Relaxed structures from a DFT study of interstitial Au in GaAs (F-43m)

They can include metastable forms and reference structures, such as a clean host or a free molecule. Learned potentials proposed many of the starting structures, and made any amorphous part.

A periodic cell (As27AuGa27, charge +1), relaxed in r2SCAN:
55
Lattice="-8.502 0 8.502 0 8.502 8.502 -8.502 8.502 0" pbc="T T T"
Ga -2.718 2.707 0.05
Ga -5.649 5.66 0.054
Ga -2.72 0.003 2.725
Ga -0.037 2.707 2.725
Ga -5.654 2.83 2.841
Ga -2.836 5.66 2.841
Ga -8.481 5.657 2.852
Ga -5.667 8.485 2.852
As -9.916 9.897 4.245
As -4.249 4.249 4.255
As -7.084 7.082 4.268
Ga -5.661 0.042 5.659
Ga -8.491 2.836 5.674
Ga -2.835 2.83 5.656
Ga -11.176 5.74 5.75
Ga -5.67 5.662 5.675
Ga -0.049 5.668 5.652
Ga -8.495 8.504 5.666
Ga -2.848 8.489 5.673
Ga -5.737 11.189 5.734
As -7.09 4.256 7.094
As -4.264 7.085 7.089
As -12.75 9.937 7.086
As -9.937 12.75 7.08
As -9.888 7.166 7.168
As -7.155 9.909 7.158
Ga -5.67 2.836 8.491
Ga -8.506 5.657 8.506
Ga -2.848 5.66 8.484
Ga -5.662 8.509 8.497
Ga -11.363 8.556 8.553
Ga -8.551 11.378 8.552
As -9.913 4.242 9.923
As -12.745 7.092 9.945
As -7.169 7.171 9.885
As -15.56 9.858 9.872
As -4.241 9.897 9.926
As -7.077 12.746 9.943
As -12.781 12.775 9.9
As -9.862 15.536 9.869
As -9.975 9.986 9.975
Ga -5.753 5.744 11.175
Ga -8.553 8.559 11.362
Ga -11.396 11.397 11.394
As -9.941 7.097 12.749
As -15.771 12.72 12.657
As -12.706 15.744 12.692
As -12.776 9.899 12.78
As -7.086 9.938 12.754
As -9.898 12.77 12.782
Au -13.492 13.474 13.503
As -15.526 15.521 15.534
As -9.867 9.86 15.57
As -12.656 12.705 15.782
Ga -16.938 16.927 16.943

A periodic cell (As27AuGa27, charge -1), relaxed in r2SCAN:
55
Lattice="-8.502 0 8.502 0 8.502 8.502 -8.502 8.502 0" pbc="T T T"
Ga -2.803 2.799 0.017
Ga -5.665 5.671 0.026
Ga -2.793 0.035 2.799
Ga -5.664 2.836 2.832
Ga -0.017 2.799 2.81
Ga -8.447 5.68 2.82
Ga -5.67 8.474 2.84
As -9.914 9.915 4.249
As -4.255 4.262 4.254
As -7.095 7.101 4.264
Ga -5.648 0.033 5.649
Ga -8.476 2.846 5.657
Ga -2.837 2.836 5.663
Ga -11.239 5.719 5.687
Ga -5.677 5.682 5.678
Ga -0.029 5.665 5.661
Ga -8.532 8.491 5.682
Ga -2.841 8.48 5.671
Ga -5.788 11.164 5.785
As -7.093 4.264 7.097
As -4.265 7.105 7.097
As -12.753 9.923 7.085
As -9.918 12.758 7.074
As -9.923 7.13 7.151
As -7.206 9.859 7.213
Ga -2.818 5.68 8.445
Ga -5.656 2.842 8.476
Ga -8.505 5.67 8.518
Ga -5.68 8.486 8.54
Ga -11.328 8.566 8.56
Ga -8.587 11.34 8.583
As -12.75 12.796 9.796
As -9.913 4.244 9.918
As -12.752 7.094 9.921
As -7.134 7.117 9.947
As -15.568 9.913 9.905
As -4.245 9.912 9.915
As -7.077 12.757 9.916
As -9.893 15.583 9.894
As -10.024 10.02 10.03
Ga -5.66 5.702 11.249
Ga -11.334 5.674 11.333
Ga -8.556 8.562 11.332
Ga -11.53 11.534 11.53
As -15.723 12.725 12.749
As -12.713 15.727 12.726
As -9.923 7.095 12.755
As -12.803 9.825 12.8
As -7.082 9.925 12.754
As -9.804 12.805 12.76
Au -13.062 12.942 13.081
As -9.901 9.912 15.57
As -15.558 15.571 15.556
As -12.743 12.729 15.726
Ga -16.973 16.991 16.975

A periodic cell (As27AuGa27, net moment 1 μB), relaxed in r2SCAN:
55
Lattice="-8.502 0 8.502 0 8.502 8.502 -8.502 8.502 0" pbc="T T T"
Ga -2.778 2.778 0.023
Ga -5.662 5.668 0.025
Ga -2.778 0.021 2.784
Ga -5.659 2.837 2.835
Ga -0.019 2.779 2.784
Ga -8.468 5.673 2.832
Ga -2.834 5.67 2.835
Ga -5.672 8.48 2.839
As -9.916 9.915 4.247
As -4.253 4.26 4.255
As -7.092 7.094 4.266
Ga -5.657 0.024 5.657
Ga -8.48 2.832 5.671
Ga -2.835 2.837 5.659
Ga -11.208 5.745 5.729
Ga -5.675 5.676 5.675
Ga -0.024 5.668 5.665
Ga -8.519 8.503 5.67
Ga -2.837 8.481 5.677
Ga -5.78 11.172 5.781
As -7.091 4.262 7.094
As -4.264 7.094 7.095
As -12.752 9.928 7.079
As -9.925 12.756 7.078
As -9.903 7.157 7.166
As -7.193 9.876 7.198
Ga -5.669 2.831 8.479
Ga -8.507 5.662 8.511
Ga -2.827 5.674 8.469
Ga -5.665 8.501 8.522
Ga -11.352 8.567 8.561
Ga -8.576 11.36 8.576
As -12.778 12.79 9.841
As -9.914 4.247 9.92
As -12.752 7.09 9.928
As -7.159 7.153 9.912
As -15.571 9.895 9.898
As -4.242 9.913 9.92
As -7.078 12.755 9.927
As -9.889 15.572 9.894
As -10.011 10.01 10.013
Ga -5.72 5.74 11.212
Ga -8.56 8.565 11.353
Ga -11.47 11.464 11.47
As -15.717 12.727 12.722
As -12.717 15.706 12.722
As -9.926 7.09 12.756
As -12.8 9.855 12.804
As -7.078 9.929 12.754
As -9.843 12.79 12.782
Au -13.117 13.043 13.125
As -9.892 9.894 15.577
As -15.551 15.557 15.555
As -12.716 12.725 15.722
Ga -16.967 16.971 16.973

A periodic cell (As27AuGa27, net moment 1 μB), relaxed in r2SCAN with forces of up to 0.13 eV/Å left:
55
Lattice="-8.502 0 8.502 0 8.502 8.502 -8.502 8.502 0" pbc="T T T"
Ga -2.817 2.799 0.05
Ga -5.701 5.666 0.069
Ga -5.684 2.841 2.873
Ga -8.506 5.68 2.873
Ga -2.82 5.652 2.858
As -9.898 9.987 4.247
As -4.238 4.237 4.272
As -6.992 7.089 4.274
Au -10.123 7.069 4.412
Ga -8.478 2.798 5.709
Ga -5.637 5.651 5.692
Ga -14.167 8.493 5.703
Ga -8.443 8.523 5.702
Ga -2.825 8.494 5.694
Ga -11.322 11.338 5.684
Ga -5.691 11.301 5.677
Ga -8.489 14.156 5.685
As -7.056 4.23 7.106
As -4.244 7.08 7.109
As -12.72 9.897 7.1
As -7.082 9.923 7.135
As -9.907 12.74 7.098
As -9.9 7.045 7.199
Ga -8.465 5.624 8.542
Ga -16.974 8.496 8.491
Ga -11.32 8.491 8.545
Ga -5.678 8.47 8.518
Ga -14.136 11.314 8.515
Ga -8.509 11.338 8.536
Ga -11.326 14.152 8.497
As -9.908 4.232 9.94
As -12.732 7.068 9.94
As -7.076 7.065 9.948
As -15.554 9.899 9.928
As -4.303 9.932 9.925
As -12.725 12.734 9.934
As -9.913 15.594 9.853
As -9.904 9.909 9.95
As -7.106 12.747 9.964
Ga -14.119 8.494 11.348
Ga -2.868 8.546 11.27
Ga -16.968 11.337 11.326
Ga -14.174 14.124 11.334
Ga -8.488 8.491 11.364
Ga -11.326 11.311 11.363
As -9.909 7.074 12.779
As -12.742 9.913 12.784
As -7.07 9.903 12.785
As -15.581 12.733 12.768
As -9.926 12.672 12.821
As -12.837 15.552 12.772
Ga -11.445 14.008 14.349
As -9.914 9.909 15.619
As -15.571 15.57 15.604
As -12.85 12.654 15.713

A periodic cell (As27AuGa27, net moment 1 μB), relaxed in r2SCAN:
55
Lattice="-8.502 0 8.502 0 8.502 8.502 -8.502 8.502 0" pbc="T T T"
Ga -0.038 2.815 2.828
Ga -2.841 5.632 2.828
Ga -5.753 8.407 2.893
As -4.265 4.229 4.236
As -9.932 9.888 4.233
As -7.139 7.015 4.287
Ga -2.834 2.815 5.626
Ga -5.662 5.637 5.664
Ga -0.012 5.641 5.651
Ga -8.521 8.483 5.657
Ga -2.832 8.462 5.673
Ga -5.694 11.322 5.678
As -9.896 7.026 7.044
As -12.761 9.895 6.99
As -7.114 4.245 7.058
As -4.261 7.059 7.075
As -7.099 9.89 7.07
As -9.928 12.726 7.067
Ga -5.717 2.848 8.444
Ga -11.29 8.428 8.431
Ga -8.51 5.64 8.506
Ga -2.831 5.661 8.476
Ga -5.681 8.479 8.485
Ga -0.033 8.465 8.477
Ga -8.491 11.321 8.476
Ga -2.848 11.319 8.484
Ga -5.692 14.134 8.476
As -9.934 4.23 9.905
As -12.769 6.996 9.906
As -7.092 7.059 9.904
As -15.681 9.891 9.906
As -9.849 9.902 9.912
As -4.267 9.901 9.902
As -7.099 12.735 9.904
As -12.758 12.809 9.909
As -9.934 15.563 9.905
Au -12.761 9.885 9.956
Ga -5.69 5.661 11.333
Ga -8.493 8.464 11.329
Ga -2.852 8.48 11.316
Ga -5.685 11.319 11.32
Ga -8.518 14.148 11.307
Ga -11.281 11.377 11.391
As -9.927 7.06 12.739
As -7.097 9.898 12.738
As -15.601 12.725 12.738
As -12.765 15.563 12.735
As -12.76 9.896 12.826
As -9.891 12.765 12.781
Ga -5.688 8.468 14.136
Ga -8.507 11.291 14.164
Ga -11.363 14.153 14.155
As -9.932 9.898 15.573
As -12.765 12.736 15.571
As -15.603 15.564 15.568

A periodic cell (As27AuGa27, charge -1), relaxed in r2SCAN with forces of up to 0.18 eV/Å left:
55
Lattice="-8.502 0 8.502 0 8.502 8.502 -8.502 8.502 0" pbc="T T T"
Ga -5.687 2.899 2.848
Ga -2.858 0.079 2.874
Au -8.714 6.244 3.374
As -4.231 4.276 4.293
As -9.884 9.933 4.296
As -6.839 7.268 4.454
Ga -5.658 0.056 5.698
Ga -8.497 2.88 5.706
Ga -8.429 8.549 5.716
Ga -11.299 11.36 5.69
Ga -11.367 5.719 5.76
Ga -5.593 5.696 5.753
As -7.059 4.288 7.114
As -9.881 7.126 7.108
As -6.998 9.934 7.103
As -12.727 9.956 7.128
As -9.861 12.764 7.077
As -4.175 7.098 7.156
Ga -8.477 0.051 8.523
Ga -11.313 2.868 8.547
Ga -14.154 5.705 8.542
Ga -8.481 5.702 8.531
Ga -11.296 8.517 8.532
Ga -5.609 8.522 8.538
Ga -8.374 11.324 8.488
Ga -14.172 11.363 8.545
Ga -11.292 14.182 8.551
As -12.724 7.124 9.948
As -7.06 7.124 9.946
As -9.881 9.931 9.931
As -7.044 12.808 9.929
As -9.962 15.766 9.915
As -9.891 4.284 9.966
As -15.555 9.929 9.965
As -4.253 9.982 9.964
As -12.786 12.782 9.966
Ga -9.568 13.061 10.233
Ga -11.323 5.703 11.379
Ga -5.675 5.7 11.376
Ga -8.486 8.532 11.362
Ga -14.087 8.57 11.386
Ga -16.978 11.35 11.373
Ga -11.311 11.37 11.371
As -9.894 7.12 12.79
As -12.687 9.963 12.797
As -7.082 9.971 12.782
As -15.559 12.772 12.79
As -12.751 15.628 12.793
As -9.985 12.774 12.915
Ga -11.302 8.531 14.225
Ga -14.113 11.364 14.198
Ga -16.972 14.196 14.185
As -9.89 9.96 15.629
As -15.565 15.627 15.614
As -12.744 12.795 15.656

A periodic cell (As64AuGa64, charge +1), relaxed in r2SCAN:
129
Lattice="-11.336 0 11.336 0 11.336 11.336 -11.336 11.336 0" pbc="T T T"
Ga -8.499 8.508 0.047
Ga -5.55 5.547 0.057
Ga -8.494 5.669 2.837
Ga -2.826 5.653 2.826
Ga -11.336 8.503 2.845
Ga -5.669 8.496 2.836
Ga -8.504 11.339 2.847
As -4.243 4.241 4.241
As -12.746 12.742 4.236
As -7.079 7.08 4.252
As -9.918 9.918 4.257
Ga -5.557 0.046 5.556
Ga -0.056 5.549 5.551
Ga -8.495 2.836 5.668
Ga -2.828 2.822 5.651
Ga -11.321 5.663 5.664
Ga -5.66 5.659 5.659
Ga -14.143 8.498 5.665
Ga -8.499 8.498 5.667
Ga -2.837 8.496 5.668
Ga -11.336 11.333 5.664
Ga -5.664 11.322 5.663
Ga -8.501 14.143 5.664
As -7.081 4.252 7.079
As -9.914 7.083 7.082
As -4.253 7.081 7.078
As -12.745 9.918 7.087
As -7.083 9.914 7.081
As -9.919 12.744 7.086
As -15.572 12.759 7.08
As -12.764 15.568 7.08
Ga -8.504 0.045 8.499
Ga -11.339 2.848 8.501
Ga -5.67 2.836 8.493
Ga -14.146 5.667 8.499
Ga -8.5 5.667 8.498
Ga -2.838 5.669 8.492
Ga -11.328 8.5 8.5
Ga -5.668 8.499 8.497
Ga -0.047 8.509 8.495
Ga -8.5 11.327 8.499
Ga -2.849 11.34 8.502
Ga -14.144 11.355 8.493
Ga -5.667 14.144 8.499
Ga -11.348 14.151 8.491
Ga -16.837 8.564 8.573
Ga -8.561 16.832 8.562
As -9.92 4.258 9.917
As -12.747 7.087 9.918
As -7.084 7.083 9.912
As -9.919 9.919 9.917
As -4.258 9.918 9.916
As -7.087 12.745 9.917
As -18.422 12.772 9.926
As -12.752 12.761 9.93
As -15.582 15.582 9.905
As -12.772 18.423 9.921
As -15.537 9.994 9.983
As -9.988 15.547 9.984
Ga -8.504 2.847 11.336
Ga -11.336 5.665 11.335
Ga -5.666 5.663 11.319
Ga -14.152 8.495 11.347
Ga -8.502 8.5 11.326
Ga -2.846 8.503 11.334
Ga -11.334 11.334 11.332
Ga -5.666 11.333 11.334
Ga -14.176 14.179 11.34
Ga -8.492 14.153 11.345
Ga -17.024 11.373 11.369
Ga -11.37 17.033 11.367
As -12.746 4.236 12.745
As -9.921 7.088 12.744
As -7.09 9.919 12.743
As -21.24 12.728 12.726
As -4.237 12.742 12.745
As -9.931 12.763 12.749
As -18.414 15.591 12.745
As -15.591 18.412 12.741
As -12.73 21.239 12.728
As -15.57 7.081 12.763
As -18.419 9.933 12.774
As -12.759 9.929 12.753
As -15.59 12.777 12.772
As -12.771 15.595 12.768
As -7.081 15.568 12.764
As -9.924 18.422 12.772
Ga -8.501 5.668 14.144
Ga -11.352 8.496 14.147
Ga -5.669 8.498 14.141
Ga -8.497 11.357 14.142
Ga -22.665 14.133 14.135
Ga -14.138 22.66 14.137
Ga -14.177 11.343 14.174
Ga -17.011 14.191 14.187
Ga -11.343 14.18 14.173
Ga -5.653 14.158 14.163
Ga -14.187 17.013 14.185
As -9.988 9.995 15.532
As -21.229 15.54 15.539
As -15.545 21.224 15.543
As -12.763 7.082 15.569
As -15.581 9.909 15.58
As -18.412 12.747 15.588
As -12.776 12.778 15.586
As -7.082 12.759 15.571
As -15.617 15.622 15.613
As -9.907 15.581 15.581
As -18.434 18.433 15.558
As -12.743 18.411 15.588
Ga -8.577 8.569 16.837
Ga -11.373 11.374 17.018
Ga -14.191 14.192 17.007
Ga -17.038 17.041 17.034
As -21.439 18.381 18.338
As -12.776 9.935 18.416
As -15.59 12.748 18.41
As -9.931 12.773 18.418
As -18.427 15.555 18.424
As -12.748 15.59 18.412
As -15.558 18.432 18.429
As -18.371 21.421 18.359
Au -19.151 19.124 19.158
As -12.727 12.727 21.238
As -15.54 15.539 21.228
As -21.221 21.221 21.219
As -18.343 18.375 21.443
Ga -22.642 22.64 22.642
Ga -14.135 14.132 22.664

A periodic cell (As64AuGa64, charge -1), relaxed in r2SCAN:
129
Lattice="-11.336 0 11.336 0 11.336 11.336 -11.336 11.336 0" pbc="T T T"
Ga -0.002 0.001 0
Ga -0.003 2.831 2.833
Ga -2.848 5.667 2.832
Ga -11.37 8.546 2.841
Ga -8.503 11.325 2.837
Au -8.704 6.187 3.324
As -4.264 4.248 4.247
As -9.911 9.914 4.264
As -12.756 12.752 4.252
As -6.881 7.267 4.438
Ga -8.502 2.823 5.686
Ga -2.845 2.838 5.657
Ga -11.369 5.677 5.705
Ga -5.618 5.677 5.715
Ga -0.002 5.664 5.665
Ga -8.464 8.548 5.715
Ga -11.332 11.329 5.659
Ga -8.498 14.161 5.665
As -7.082 4.256 7.079
As -9.912 7.099 7.08
As -4.206 7.085 7.118
As -12.755 9.918 7.081
As -7.065 9.954 7.121
As -9.916 12.738 7.075
As -15.592 12.753 7.079
As -12.762 15.584 7.075
Ga -8.508 0.004 8.502
Ga -11.338 2.836 8.501
Ga -5.674 2.839 8.493
Ga -8.505 5.671 8.492
Ga -11.333 8.496 8.493
Ga -5.654 8.501 8.504
Ga -14.173 11.336 8.499
Ga -8.495 11.334 8.499
Ga -11.341 14.157 8.468
Ga -14.147 17.011 8.518
As -9.917 4.252 9.917
As -12.756 7.088 9.917
As -7.081 7.082 9.913
As -15.591 9.916 9.915
As -9.917 9.911 9.903
As -4.23 9.907 9.921
As -12.754 12.75 9.914
As -7.034 12.702 9.867
As -18.416 12.751 9.917
As -15.59 15.586 9.904
As -9.907 15.55 9.864
As -12.737 18.416 9.918
Ga -8.5 2.831 11.333
Ga -11.339 5.668 11.332
Ga -5.664 5.665 11.329
Ga -19.833 8.525 11.32
Ga -14.181 8.494 11.338
Ga -8.499 8.501 11.327
Ga -17.01 11.326 11.341
Ga -11.341 11.306 11.323
Ga -5.644 11.319 11.333
Ga -8.421 14.102 11.264
Ga -14.202 14.158 11.324
Ga -2.841 14.172 11.335
Ga -11.331 16.974 11.328
Ga -5.679 16.991 11.331
Ga -14.153 19.83 11.335
As -15.599 7.083 12.749
As -9.917 7.084 12.749
As -12.762 9.912 12.75
As -7.078 9.912 12.746
As -9.909 12.705 12.716
As -12.812 15.573 12.739
As -7.043 15.556 12.717
As -15.589 18.424 12.747
As -9.988 18.556 12.701
As -12.756 4.252 12.753
As -18.415 9.912 12.759
As -15.59 12.737 12.753
As -21.252 12.751 12.754
As -4.254 12.754 12.754
As -18.417 15.584 12.751
As -12.777 21.282 12.755
Ga -9.561 15.868 13.032
Ga -11.338 14.161 14.148
Ga -8.499 5.666 14.168
Ga -16.955 8.545 14.183
Ga -11.339 8.5 14.166
Ga -5.665 8.504 14.166
Ga -8.507 11.319 14.158
Ga -14.149 11.35 14.179
Ga -2.848 11.35 14.165
Ga -17 14.162 14.167
Ga -5.682 14.17 14.152
Ga -14.189 17.001 14.166
As -12.754 7.08 15.582
As -15.542 9.949 15.59
As -9.92 9.913 15.585
As -18.416 12.746 15.584
As -12.74 12.749 15.586
As -7.098 12.753 15.576
As -21.252 15.583 15.585
As -15.588 15.581 15.589
As -18.417 18.42 15.584
As -12.762 18.42 15.582
As -15.591 21.26 15.586
As -9.98 15.545 15.709
Ga -14.157 8.503 17.009
Ga -8.502 8.503 17.002
Ga -16.989 11.337 17.005
Ga -11.331 11.336 17.006
Ga -5.68 11.342 16.995
Ga -14.155 14.169 16.998
Ga -16.999 17.002 17.003
Ga -14.174 19.838 16.998
As -12.739 9.918 18.422
As -9.918 12.746 18.431
As -15.565 12.753 18.411
As -18.411 15.58 18.411
As -12.775 15.592 18.444
As -21.254 18.421 18.413
As -15.591 18.425 18.421
As -18.425 21.259 18.419
Ga -14.159 11.332 19.838
Ga -16.98 14.168 19.82
Ga -19.84 16.994 19.817
Ga -14.183 17.004 19.846
Ga -22.666 19.837 19.84
Ga -17.015 19.835 19.838
As -18.432 18.414 21.249
As -21.253 21.268 21.244
As -12.753 12.757 21.257
As -15.588 15.591 21.251

A periodic cell (As64AuGa64, net moment 1 μB), relaxed in r2SCAN:
129
Lattice="-11.336 0 11.336 0 11.336 11.336 -11.336 11.336 0" pbc="T T T"
Ga -5.611 5.615 0.046
Ga -8.502 8.502 0.027
Ga -5.661 2.83 2.83
Ga -8.499 5.67 2.836
Ga -11.335 8.507 2.838
Ga -5.668 8.499 2.835
Ga -8.501 11.339 2.837
As -4.245 4.247 4.246
As -12.747 12.752 4.241
As -7.084 7.085 4.254
As -9.921 9.927 4.255
Ga -5.61 0.051 5.611
Ga -0.045 5.614 5.612
Ga -8.498 2.837 5.667
Ga -11.331 5.673 5.67
Ga -5.663 5.664 5.664
Ga -14.132 8.511 5.657
Ga -8.504 8.506 5.668
Ga -2.834 8.499 5.669
Ga -11.338 11.342 5.671
Ga -5.669 11.33 5.67
Ga -8.511 14.133 5.659
Ga -14.164 14.166 5.662
As -7.084 4.254 7.085
As -9.918 7.09 7.089
As -4.253 7.085 7.086
As -12.746 9.93 7.09
As -7.088 9.919 7.089
As -9.929 12.749 7.095
As -15.57 12.765 7.085
As -12.764 15.574 7.084
Ga -8.496 0.024 8.497
Ga -11.336 2.836 8.501
Ga -5.666 2.837 8.499
Ga -14.133 5.661 8.509
Ga -8.504 5.668 8.505
Ga -2.835 5.669 8.501
Ga -11.336 8.506 8.506
Ga -5.668 8.506 8.505
Ga -0.025 8.502 8.503
Ga -8.506 11.335 8.508
Ga -2.836 11.34 8.502
Ga -14.156 11.353 8.504
Ga -5.658 14.134 8.511
Ga -11.364 14.15 8.504
Ga -16.86 8.579 8.564
Ga -8.587 16.838 8.586
As -9.921 4.251 9.921
As -12.745 7.089 9.929
As -7.088 7.089 9.919
As -9.922 9.921 9.924
As -4.254 9.927 9.921
As -7.093 12.749 9.93
As -18.422 12.765 9.922
As -12.764 12.755 9.939
As -15.588 15.59 9.916
As -12.766 18.425 9.928
As -15.544 9.994 9.998
As -10.004 15.531 10.007
Ga -8.501 2.836 11.337
Ga -11.337 5.667 11.338
Ga -5.669 5.673 11.332
Ga -8.504 8.506 11.337
Ga -2.837 8.507 11.336
Ga -11.34 11.335 11.342
Ga -5.669 11.342 11.339
Ga -14.182 14.181 11.35
Ga -14.153 8.499 11.356
Ga -17.024 11.378 11.379
Ga -8.501 14.149 11.366
Ga -11.384 17.023 11.385
As -12.748 4.242 12.75
As -9.929 7.089 12.746
As -7.088 9.93 12.747
As -21.251 12.74 12.739
As -4.24 12.752 12.748
As -18.417 15.583 12.743
As -15.579 18.42 12.744
As -12.739 21.254 12.74
As -15.57 7.084 12.766
As -18.423 9.925 12.767
As -12.76 9.93 12.763
As -15.594 12.783 12.785
As -9.936 12.755 12.766
As -12.789 15.596 12.79
As -7.082 15.574 12.766
As -9.927 18.424 12.767
Ga -8.507 5.661 14.134
Ga -5.656 8.51 14.133
Ga -14.164 5.662 14.165
Ga -11.354 8.499 14.155
Ga -14.179 11.347 14.18
Ga -8.501 11.352 14.158
Ga -22.661 14.159 14.156
Ga -17.006 14.204 14.204
Ga -11.349 14.181 14.183
Ga -14.21 17.004 14.212
Ga -14.156 22.667 14.157
As -9.995 9.993 15.546
As -18.442 18.446 15.508
As -12.765 7.085 15.572
As -15.587 9.914 15.588
As -18.417 12.744 15.584
As -12.783 12.782 15.595
As -7.084 12.766 15.571
As -21.241 15.573 15.57
As -9.915 15.59 15.588
As -12.743 18.42 15.58
As -15.568 21.245 15.569
As -15.654 15.645 15.656
Ga -8.56 8.578 16.864
Ga -11.377 11.378 17.025
Ga -14.202 14.203 17.007
Ga -17.105 17.106 17.107
As -12.766 9.925 18.425
As -15.583 12.744 18.417
As -9.922 12.766 18.423
As -18.447 15.504 18.447
As -12.742 15.584 18.418
As -21.391 18.387 18.386
As -15.506 18.447 18.443
As -18.378 21.386 18.381
Au -18.77 18.73 18.775
As -15.569 15.573 21.243
As -21.229 21.232 21.229
As -12.737 12.74 21.252
As -18.386 18.388 21.393
Ga -22.648 22.65 22.649
Ga -14.155 14.159 22.663

A periodic cell (As27AuGa27, charge +1), relaxed in r2SCAN with forces of up to 0.25 eV/Å left:
55
Lattice="-8.502 0 8.502 0 8.502 8.502 -8.502 8.502 0" pbc="T T T"
Ga -0.057 0.014 0.056
Ga -2.731 2.694 0.115
Ga -5.629 5.685 0.066
Ga -0.111 2.697 2.737
Ga -5.671 2.857 2.839
Ga -8.489 5.669 2.85
Ga -2.843 5.679 2.846
Ga -5.662 8.499 2.856
As -4.248 4.258 4.253
As -7.077 7.086 4.261
As -9.949 9.883 4.274
Ga -5.68 0.093 5.676
Ga -8.503 2.855 5.666
Ga -2.834 2.855 5.673
Ga -11.283 5.676 5.704
Ga -5.667 5.666 5.672
Ga -8.482 8.502 5.677
Ga -2.851 8.498 5.662
Ga -5.658 11.298 5.663
As -7.088 4.257 7.087
As -9.906 7.119 7.107
As -4.253 7.086 7.081
As -12.736 9.949 7.1
As -7.086 9.936 7.088
As -9.907 12.764 7.079
Ga -5.67 2.849 8.496
Ga -8.495 5.677 8.491
Ga -2.842 5.664 8.485
Ga -11.323 8.536 8.513
Ga -5.675 8.501 8.481
Ga -8.493 11.36 8.499
As -9.918 4.268 9.923
As -12.725 7.123 9.938
As -7.108 7.119 9.9
As -15.569 9.892 9.903
As -4.274 9.886 9.95
As -9.913 9.96 9.915
As -12.752 12.756 9.912
As -7.08 12.767 9.919
As -9.931 15.556 9.932
Ga -5.705 5.67 11.266
Ga -8.51 8.534 11.322
Ga -11.333 11.357 11.332
Ga -11.324 16.995 11.321
As -15.719 12.683 12.592
As -9.929 7.12 12.728
As -12.739 9.931 12.744
As -7.103 9.953 12.737
As -12.762 15.626 12.747
As -9.921 12.762 12.755
Ga -8.552 5.679 14.127
Au -14.222 13.933 14.24
As -9.901 9.893 15.571
As -15.616 15.673 15.621
As -12.594 12.683 15.739

A periodic cell (As27AuGa27, charge +1), relaxed in r2SCAN with forces of up to 0.14 eV/Å left:
55
Lattice="-8.502 0 8.502 0 8.502 8.502 -8.502 8.502 0" pbc="T T T"
Ga -5.667 5.657 0.02
Ga -8.477 8.475 0.025
Ga -5.663 2.837 2.844
Ga -8.481 5.658 2.841
Ga -2.854 5.654 2.849
Ga -11.306 8.483 2.847
Ga -5.659 8.487 2.851
Ga -8.533 11.254 2.878
As -4.253 4.238 4.267
As -7.072 7.075 4.262
As -9.945 9.87 4.279
Ga -8.489 2.834 5.669
Ga -11.308 5.651 5.662
Ga -5.652 5.676 5.673
Ga -8.48 8.491 5.673
Ga -11.381 11.286 5.67
Ga -8.598 14.067 5.86
As -7.078 4.255 7.072
As -9.926 7.09 7.069
As -4.203 7.086 7.078
As -12.806 9.878 7.079
As -7.057 9.931 7.074
As -10.021 12.666 7.173
Ga -5.51 8.643 8.426
Ga -5.72 2.801 8.487
Ga -11.265 2.872 8.543
Ga -8.501 5.676 8.452
Ga -11.373 8.472 8.482
Ga -8.486 11.318 8.517
Ga -11.337 14.169 8.53
As -7.084 7.263 9.69
As -12.756 7.069 9.934
As -9.973 9.921 9.877
As -12.732 12.683 9.873
As -7.079 12.736 9.926
As -9.903 15.569 9.934
As -9.858 4.275 9.97
As -15.588 9.898 9.95
As -4.179 9.962 9.959
Ga -5.389 5.833 11.104
Ga -8.54 8.611 11.302
Ga -11.318 11.333 11.353
Au -7.67 6.118 11.868
As -9.977 7.075 12.796
As -12.711 9.896 12.754
As -7.083 9.918 12.751
As -9.899 12.745 12.751
As -12.711 15.594 12.771
As -15.728 12.49 13.012
Ga -5.712 8.458 14.155
Ga -11.301 8.564 14.232
Ga -14.025 11.304 14.238
As -9.865 9.935 15.634
As -12.7 12.769 15.631
As -15.601 15.541 15.601

A periodic cell (As27AuGa27, charge +1), relaxed in r2SCAN:
55
Lattice="-8.502 0 8.502 0 8.502 8.502 -8.502 8.502 0" pbc="T T T"
Ga -2.804 2.797 0.019
Ga -5.676 5.673 0.013
Ga -2.81 0.008 2.813
Ga -5.663 2.835 2.838
Ga -0.018 2.799 2.808
Ga -8.484 5.674 2.825
Ga -2.836 5.664 2.838
Ga -5.683 8.479 2.82
As -4.25 4.25 4.253
As -7.081 7.078 4.256
As -9.923 9.917 4.254
Ga -8.495 8.506 5.643
Ga -5.685 0.008 5.688
Ga -8.479 2.801 5.694
Ga -2.836 2.836 5.667
Ga -5.665 5.665 5.668
Ga -0.013 5.677 5.682
Ga -2.814 8.478 5.688
Ga -5.737 11.263 5.735
Ga -11.241 5.752 5.753
As -7.078 4.246 7.083
As -9.867 7.137 7.144
As -4.25 7.077 7.086
As -12.751 9.918 7.082
As -7.117 9.89 7.121
As -9.92 12.748 7.084
Ga -5.691 2.803 8.486
Ga -8.505 5.624 8.501
Ga -2.82 5.677 8.49
Ga -11.365 8.51 8.517
Ga -5.637 8.508 8.493
Ga -8.507 11.36 8.51
Ga -8.496 16.982 8.504
As -9.923 4.243 9.926
As -12.751 7.076 9.924
As -7.15 7.146 9.859
As -15.59 9.9 9.914
As -9.902 9.901 9.903
As -4.248 9.917 9.926
As -7.078 12.747 9.924
As -12.779 12.762 9.857
As -9.912 15.576 9.92
Ga -5.766 5.763 11.238
Ga -11.284 11.284 11.287
Ga -8.517 8.514 11.367
As -15.655 12.756 12.727
As -12.752 15.646 12.749
As -9.92 7.077 12.755
As -12.754 9.851 12.761
As -7.077 9.917 12.754
Au -12.786 12.81 12.769
As -9.849 12.754 12.78
As -9.905 9.898 15.596
As -15.582 15.575 15.589
As -12.725 12.749 15.653
